Tetragonal CaNi2Ga2 from first principles

The starting structure is a calculated one from the Alexandria database (agm002204211).

How was it computed?
Our DFT code relaxed the cell in r2SCAN, with our DFT code's soft PAW datasets, plane waves to 500 eV, Gaussian smearing of 0.1 eV. That geometry also served for the hybrid HSE06 (our DFT code). A copy was also relaxed with PBEsol (our DFT code) and the machine-learned potential PET-OMat-S.

Computing times, on virtual CPUs of a shared AMD EPYC server
Method | k-points | One run
r2SCAN (our DFT code) | 8×8×4 | 63 s on 1 CPU
r2SCAN (VASP) | 8×8×4 | not given
PBEsol (our DFT code) | 8×8×4 | 43 s on 1 CPU
mBEEF (VASP) | 8×8×4 | not given
r2SCAN (our DFT code, second run) | 8×8×4 | 47 s on 1 CPU
HISS (our DFT code) | 8×8×4 | 1.9 min on 8 CPUs
HSE06 (our DFT code) | 8×8×4 | 61 s on 8 CPUs
PET-OMat-S | n/a | under 1 s on 1 CPU
One run is the wall time to compute the 10-atom cell from scratch, at fixed geometry with those k-points, plus any analysis of its bands, orbitals and charges, which differs between methods.

The properties listed below are for a state with no moment on Ni. HSE06 tends to make a metal's bands too wide and its moments too large, so a GGA is often nearer to measurement. The density of states is a broadened average over interpolated bands, and can be 20% or more from the value at the Fermi level itself.

Where are the atoms?
The crystal is tetragonal (P4/nmm). Its primitive cell in extended XYZ format, in Å:
10
Lattice="4.1484 0 0 0 4.1484 0 0 0 9.5401" pbc="T T T"
Ca 2.074 0 2.327
Ca 0 2.074 7.213
Ni 0 0 0
Ni 2.074 2.074 0
Ni 2.074 0 6.005
Ni 0 2.074 3.535
Ga 0 0 4.77
Ga 2.074 2.074 4.77
Ga 2.074 0 8.382
Ga 0 2.074 1.158

What does the calculation predict?
Property | r2SCAN | HSE06 | PBEsol | PET-OMat-S
Formation energy (eV/atom) | −0.446 | n/a | −0.450 | −0.438
Volume per atom (Å³) | 16.42 | n/a | 16.17 | 16.88
Bulk modulus (GPa) | n/a | n/a | 98 | 83
Density of states at E_F (states/eV per atom) | 0.58 | 0.45 | 0.61 | n/a
Shear modulus (GPa) | n/a | n/a | 23 | 19
Debye temperature from elasticity (K) | n/a | n/a | 260 | 237
Highest phonon at Γ (cm⁻¹) | n/a | n/a | 248 | 236

It has no band gap in r2SCAN. It has none in HISS or HSE06 either.

What is known of its stability?
At 0 K, PBEsol finds no imaginary vibration at the zone centre.